Trigonal K2TiWO6 from first principles

This crystal was modelled from Li2TiWO6 (R3; itself made from LiNbO3 by substitution) by replacing Li by K.

Method
Structure relaxed by PBE in the program VASP. Also run on that structure: the hybrid HSE06 (VASP) and local-orbital LDA+U (SIESTA; U = 5 eV on Cu 3d, U = 3 eV on Ti 3d). Relaxed separately: the machine-learned potential PET-OMAD-S.

Computing times, on virtual CPUs of a shared server
Method | k-points | One run
PBE (VASP) | 5×5×5 | not given
LDA+U (SIESTA) | 5×5×5 | 67 s on 4 CPUs
HSE06 (VASP) | 3×3×3 | not given
PET-OMAD-S | n/a | under 1 s on 1 CPU
One run is the wall time to compute the 10-atom cell from scratch, at fixed geometry with those k-points, plus any analysis of its bands, orbitals and charges, which differs between methods.

Spin-orbit coupling is left out of the properties listed below, though the crystal holds W.

Structure
{"space_group": "R3m (No. 160, hexagonal axes)", "abc_angstrom": [5.632, 5.632, 13.899], "angles": [90, 90, 120], "sites": [["K", "3a", 0, 0, 0.7531], ["K", "3a", 0, 0, 0.2516], ["O", "9b", 0.5046, 0.0092, 0.2624], ["O", "9b", 0.1666, 0.3331, 0.0921], ["Ti", "3a", 0, 0, 0.4902], ["W", "3a", 0, 0, 0.9979]]}

Ti has 6 O at 1.86 to 2.22 Å; W has 6 O at 1.85 to 2.09 Å.

Properties
Property | Method and value
Band gap (eV) | PBE gives 2.16, HSE06 gives 3.37, LDA+U gives 2.12
Formation energy (eV/atom) | PBE gives −2.416
Volume per atom (Å³) | PBE gives 12.73, PET-OMAD-S gives 12.11
Harmonic-mean electron mass (m_e) | PBE gives 1.080, LDA+U gives 1.033
Harmonic-mean hole mass (m_e) | LDA+U gives 1.47

In PBE the gap is direct; the valence edge is mainly O p; the conduction edge is mainly Ti d and W d.

Stability
At 0 K, PET-OMAD-S finds almost no stiffness against one strain.